Computed properties of InGa3As2SbP (Pm)

InGa3As2SbP was modelled from InGa3As2Sb2 (Pm; itself made from GaAs by substitution) by making a 1 + 1 superlattice of Sb and P (100) planes (on the ordered crystal's own axes).

The geometry is from PBEsol (VASP, 450 eV cutoff) under symmetry constraints. Values from the machine-learned potential PET-OMAD-S follow a separate relaxation.

Computing times, on virtual CPUs of a shared server
Method | k-points | One run
PBEsol (VASP) | 6×4×3 | 2.1 min on 1 CPU
r2SCAN (VASP) | 6×4×3 | 3.3 min on 2 CPUs
PET-OMAD-S | n/a | under 1 s on 1 CPU
One run is the wall time to compute the 8-atom cell from scratch, at fixed geometry with those k-points, plus any analysis of its bands, orbitals and charges, which differs between methods.

The formation energy's elemental references include orthorhombic P.

data_InGa3As2SbP
_symmetry_space_group_name_H-M 'Pm'
_symmetry_Int_Tables_number 6
_cell_length_a 6.788
_cell_length_b 4.106
_cell_length_c 7.11
_cell_angle_alpha 90
_cell_angle_beta 90.22
_cell_angle_gamma 90
loop_
_atom_site_label
_atom_site_fract_x
_atom_site_fract_y
_atom_site_fract_z
Ga1 0.5015 0 0.8314
Ga2 0.0049 0 0.1516
Ga3 0.4766 0.5 0.3396
As1 0.8657 0 0.8411
As2 0.3673 0 0.164
In1 0.0205 0.5 0.6779
P1 0.3957 0.5 0.6717
Sb1 0.8638 0.5 0.3226

In has 2 As at 2.58, 1 P at 2.55 and 1 Sb at 2.74 Å.

At 0 K, PET-OMAD-S finds no imaginary vibration in a supercell of 32 atoms.

Formation energy (eV/atom): PBEsol gives −0.189, PET-OMAD-S gives −0.204
Volume per atom (Å³): PBEsol gives 24.77, PET-OMAD-S gives 24.75
Bulk modulus (GPa): PET-OMAD-S gives 59

It has no band gap in PBEsol.